Relaxed structures: Au2P3

One point defect at a time was put into Au2P3: P vacancy (3-fold site); N interstitial. The perfect cell has 30 atoms. Its lattice was held, and the atoms relaxed.

A neutral P vacancy (3-fold site) in Au2P3 (C2/m), 30-atom cell, relaxed in PBEsol (Quantum ESPRESSO):
29
Lattice="1.4296 -7.2369 4.3744 1.4296 7.2369 4.3744 -7.3095 0 4.5176" pbc="T T T"
P -2.509 0 2.199
P 0.716 -1.563 3.462
P 0.716 1.563 3.462
Au -1.439 -1.608 4.423
Au -1.439 1.608 4.423
P -0.72 -5.502 5.22
P -0.72 5.502 5.22
P -3.605 -1.698 5.356
P -3.605 1.698 5.356
P 1.786 0 6.486
Au -0.742 -3.625 6.618
P -0.459 0 6.637
Au -0.742 3.625 6.618
Au -3.671 -3.626 6.696
Au -6.576 -3.547 6.673
P -4.191 0 6.697
Au -6.576 3.547 6.673
Au -3.671 3.626 6.696
P -0.817 -1.742 8.003
P -0.817 1.742 8.003
P -3.686 -5.508 8.099
P -3.686 5.508 8.099
Au -5.896 -5.708 8.823
Au -5.896 5.708 8.823
Au -2.993 -1.526 8.856
Au -2.993 1.526 8.856
P -5.207 -1.763 9.647
P -5.207 1.763 9.647
P -1.896 0 11.122

A neutral N interstitial in Au2P3 (C2/m), 30-atom cell, relaxed in PBEsol (Quantum ESPRESSO):
31
Lattice="1.4296 -7.2369 4.3744 1.4296 7.2369 4.3744 -7.3095 0 4.5176" pbc="T T T"
P -2.772 0.009 2.2
P 0.76 -1.747 3.542
P 0.65 1.73 3.547
N -4.021 -1.494 4.159
Au -1.515 1.419 4.325
Au 1.344 5.657 4.327
Au 1.368 -5.753 4.444
Au -1.171 -1.515 4.761
P -3.66 1.596 5.209
P -0.79 -5.518 5.276
P -0.776 5.526 5.303
P -3.339 -1.737 5.58
Au -3.758 3.565 6.445
Au 2.115 -3.636 6.533
P 1.895 0.031 6.495
Au -0.789 3.611 6.586
Au -0.752 -3.665 6.68
P -0.361 0.018 6.697
Au -3.684 -3.664 6.794
P -6.136 0 6.772
P -3.902 0.069 6.812
P -3.94 5.485 7.709
P -3.799 -5.626 8.049
P -0.736 -1.743 8.008
P -0.781 1.785 7.993
Au -2.928 -1.611 8.804
Au -2.986 1.603 8.778
P -5.092 -1.747 9.679
P -5.158 1.79 9.652
P -2.18 0.074 10.792
Au -5.16 3.645 11.036
